Trigonal BeZn3SSe3 from first principles

BeZn3SSe3 was modelled from MgZn3SSe3 (P3m1; itself made from ZnSe by substitution) by replacing Mg by Be.

Structure relaxed by r2SCAN in our DFT code. Also run on that structure: the hybrid HSE06 (VASP). Relaxed separately: PBEsol (our DFT code) and the machine-learned potential PET-MAD-S 1.6.

Computing times, on virtual CPUs of a shared Intel Xeon server
Method | k-points | One run
r2SCAN (our DFT code) | 7×7×2 | 93 s on 1 CPU
PBEsol (our DFT code) | 7×7×2 | 59 s on 1 CPU
r2SCAN+D4 (our DFT code) | 7×7×2 | 98 s on 2 CPUs
SCAN+rVV10 (VASP) | 7×7×2 | not given
HSE06 (VASP) | 5×5×2 | not given
DD-RSH-CAM (our DFT code) | 4×4×1 | 1.9 min on 1 CPU
PET-MAD-S 1.6 | n/a | under 1 s on 1 CPU
One run is the wall time to compute the 8-atom cell from scratch, at fixed geometry with those k-points, plus any analysis of its bands, orbitals and charges, which differs between methods. One run of DD-RSH-CAM (our DFT code) leaves out the run for its permittivity. Semilocal runs correct the energies, forces and stresses of HSE06 (VASP) for a coarse k-mesh, and a single run's time leaves them out.

The formation energy's elemental references include the S8 molecule. The HSE06 k-mesh is coarse, which can put its gap about 0.05 eV off.

The crystal is trigonal (P3m1). Its primitive cell in extended XYZ format, in Å:
8
Lattice="3.8609 0 0 -1.9305 3.3437 0 0 0 12.7447" pbc="T T T"
Be 1.93 1.115 9.596
S 0 2.229 2.336
Zn 0 2.229 0.014
Zn 1.93 1.115 3.094
Zn 0 2.229 6.465
Se 1.93 1.115 5.542
Se 0 2.229 8.912
Se 1.93 1.115 11.833

Be has 4 Se at 2.24 to 2.33 Å.

Property | r2SCAN | HSE06 | PBEsol | PET-MAD-S 1.6
Band gap (eV) | 2.39 | 2.95 | 1.77 | n/a
Formation energy (eV/atom) | −0.874 | n/a | −0.710 | −0.895
Volume per atom (Å³) | 20.57 | n/a | 20.19 | 20.59
Mean static permittivity | 8.7 | n/a | 9.2 | n/a
Bulk modulus (GPa) | n/a | n/a | 71 | 67
Harmonic-mean electron mass (m_e) | 0.184 | n/a | 0.154 | n/a
Harmonic-mean hole mass (m_e) | 0.40 | n/a | 0.34 | n/a
Mean electronic permittivity | 5.87 | n/a | 6.62 | n/a
Shear modulus (GPa) | n/a | n/a | 33 | 34

In r2SCAN the gap is direct; the valence edge is mainly Se p.

At 0 K, r2SCAN finds no imaginary vibration at the zone centre.